Relaxed structures: GaAlNP

In GaAlNP, every Ga atom was replaced by B or Tl. Each began in the structure of GaAlNP, and the atoms and the lattice relaxed within its symmetry.

GaAlNP (Pmc21), relaxed in r2SCAN (VASP):
{"group": "Pmc2_1", "cell": {"a": 3.515, "b": 6.047, "c": 5.683}, "sites": [["Al", "2b", 0.5, 0.1293, 0.536], ["Ga", "2a", 0, 0.2957, 0.9675], ["N", "2b", 0.5, 0.1429, 0.8699], ["P", "2a", 0, 0.3277, 0.3766]]}

GaAlNP (Pmc21), relaxed in SCAN+rVV10 (VASP):
{"group": "Pmc2_1", "cell": {"a": 3.503, "b": 6.032, "c": 5.673}, "sites": [["Al", "2b", 0.5, 0.1306, 0.5362], ["Ga", "2a", 0, 0.294, 0.968], ["N", "2b", 0.5, 0.1414, 0.8698], ["P", "2a", 0, 0.3296, 0.376]]}

BAlNP (Pmc21), relaxed in r2SCAN (VASP):
{"group": "Pmc2_1", "cell": {"a": 2.674, "b": 5.598, "c": 5.73}, "sites": [["Al", "2b", 0.5, 0.0728, 0.5804], ["B", "2a", 0, 0.3376, 0.9562], ["N", "2b", 0.5, 0.2157, 0.8854], ["P", "2a", 0, 0.3253, 0.328]]}

BAlNP (Pmc21), relaxed in PBEsol (VASP):
{"group": "Pmc2_1", "cell": {"a": 2.658, "b": 5.57, "c": 5.749}, "sites": [["Al", "2b", 0.5, 0.0633, 0.5869], ["B", "2a", 0, 0.3439, 0.9531], ["N", "2b", 0.5, 0.2232, 0.8842], ["P", "2a", 0, 0.3178, 0.3259]]}

BAlNP (Pmc21), relaxed in SCAN+rVV10 (VASP):
{"group": "Pmc2_1", "cell": {"a": 2.67, "b": 5.597, "c": 5.706}, "sites": [["Al", "2b", 0.5, 0.0751, 0.5786], ["B", "2a", 0, 0.3364, 0.9575], ["N", "2b", 0.5, 0.2146, 0.8858], ["P", "2a", 0, 0.3286, 0.3281]]}

TlAlNP (Pmc21), relaxed in PBEsol (VASP):
{"group": "Pmc2_1", "cell": {"a": 3.809, "b": 6.418, "c": 5.907}, "sites": [["Al", "2b", 0.5, 0.1228, 0.5324], ["N", "2b", 0.5, 0.1181, 0.8514], ["P", "2a", 0, 0.3062, 0.4005], ["Tl", "2a", 0, 0.2978, 0.9656]]}

TlAlNP (Pmc21), relaxed in SCAN+rVV10 (VASP):
{"group": "Pmc2_1", "cell": {"a": 3.792, "b": 6.407, "c": 5.908}, "sites": [["Al", "2b", 0.5, 0.1232, 0.5325], ["N", "2b", 0.5, 0.1159, 0.8502], ["P", "2a", 0, 0.3062, 0.3997], ["Tl", "2a", 0, 0.2996, 0.9676]]}
